Relaxed structures: WSSe

Sheets with different numbers of (0001) layers were taken from layered WSSe, stacked as in the bulk. Indices refer to the conventional cell of the ordered crystal (R3m). Each sheet stands free in vacuum, and its atoms and in-plane lattice relaxed.

A sheet of WSSe (R3m), 1 layer, relaxed in PBE+D3(BJ) (VASP):
3
Lattice="3.2217 0 0 -1.6108 2.7901 0 0 0 16.2572" pbc="T T F"
S 0 1.86 6.496
W 0 0 8.039
Se 0 1.86 9.76

A sheet of WSSe (R3m), 2 layers, relaxed in PBE+D3(BJ) (VASP):
6
Lattice="3.2205 0 0 -1.6102 2.789 0 0 0 22.4353" pbc="T T F"
S 0 1.859 6.479
W 0 0 8.021
Se 0 1.859 9.741
S 0 0 12.695
W 1.61 0.93 14.234
Se 0 0 15.955

A sheet of WSSe (R3m), 3 layers, relaxed in PBE+D3(BJ) (VASP):
9
Lattice="3.22 0 0 -1.61 2.7886 0 0 0 28.6134" pbc="T T F"
S 0 1.859 6.457
W 0 0 8
Se 0 1.859 9.719
S 0 0 12.677
W 1.61 0.93 14.216
Se 0 0 15.935
S 1.61 0.93 18.894
W 0 1.859 20.434
Se 1.61 0.93 22.156

A sheet of WSSe (R3m), 4 layers, relaxed in PBE+D3(BJ) (VASP):
12
Lattice="3.2198 0 0 -1.6099 2.7884 0 0 0 34.7915" pbc="T T F"
S 0 1.859 6.422
W 0 0 7.965
Se 0 1.859 9.684
S 0 0 12.649
W 1.61 0.929 14.189
Se 0 0 15.909
S 1.61 0.929 18.882
W 0 1.859 20.422
Se 1.61 0.929 22.141
S 0 1.859 25.107
W 0 0 26.648
Se 0 1.859 28.369
